CsInClBr (P4mm)

CsInClBr was derived from TlInClBr (P4mm; itself made from TlBr by substitution) by replacing Tl by Cs.

PBEsol: plane-wave DFT (VASP), gave the structure
G0W0@PBE: many-body GW (ABINIT), at the PBEsol geometry
MACE-MPA-0: machine-learned potential, relaxed for itself
r2SCAN: meta-GGA DFT (VASP), at the PBEsol geometry

Computing times, on virtual CPUs of a shared server
Method | k-points | One run
PBEsol (VASP) | 7×7×4 | not given
r2SCAN (VASP) | 7×7×4 | not given
HSE06@PBE (GPAW) | 4×4×2 | 55 s on 2 CPUs
G0W0@PBE (ABINIT) | 3×3×2 | not given
MACE-MPA-0 | n/a | under 1 s on 1 CPU
One run is the wall time to compute the 4-atom cell from scratch, at fixed geometry with those k-points, plus any analysis of its bands, orbitals and charges, which differs between methods.

A machine-learned potential finds that this structure, once disturbed, distorts and gains at least 34 meV per atom. The G0W0@PBE k-mesh misses a band edge, which was reached by a step of 0.08 eV along the PBEsol bands. The formation energy's elemental references include the Br2 molecule.

The crystal is tetragonal, P4mm (No. 99), with a = 3.982 Å, c = 7.998 Å. Its sites are Cl 1b (1/2, 1/2, 0.739); Br 1b (1/2, 1/2, 0.273); In 1a (0, 0, 0.503); Cs 1a (0, 0, 0.985).

Property | Method and value
Band gap (eV) | PBEsol gives 2.50, G0W0@PBE gives 4.11, r2SCAN gives 3.02
Formation energy (eV/atom) | PBEsol gives −1.310, MACE-MPA-0 gives −1.363
Volume per atom (Å³) | PBEsol gives 31.70, MACE-MPA-0 gives 35.51
Harmonic-mean electron mass (m_e) | PBEsol gives 0.319, r2SCAN gives 0.354
Highest TO phonon at Γ (cm⁻¹) | PBEsol gives 133, MACE-MPA-0 gives 111

In PBEsol the gap is indirect; the valence edge is mainly Br p, In s and Cl p.

At 0 K, PBEsol finds it unstable, with imaginary vibration at the zone centre (down to 35i cm⁻¹).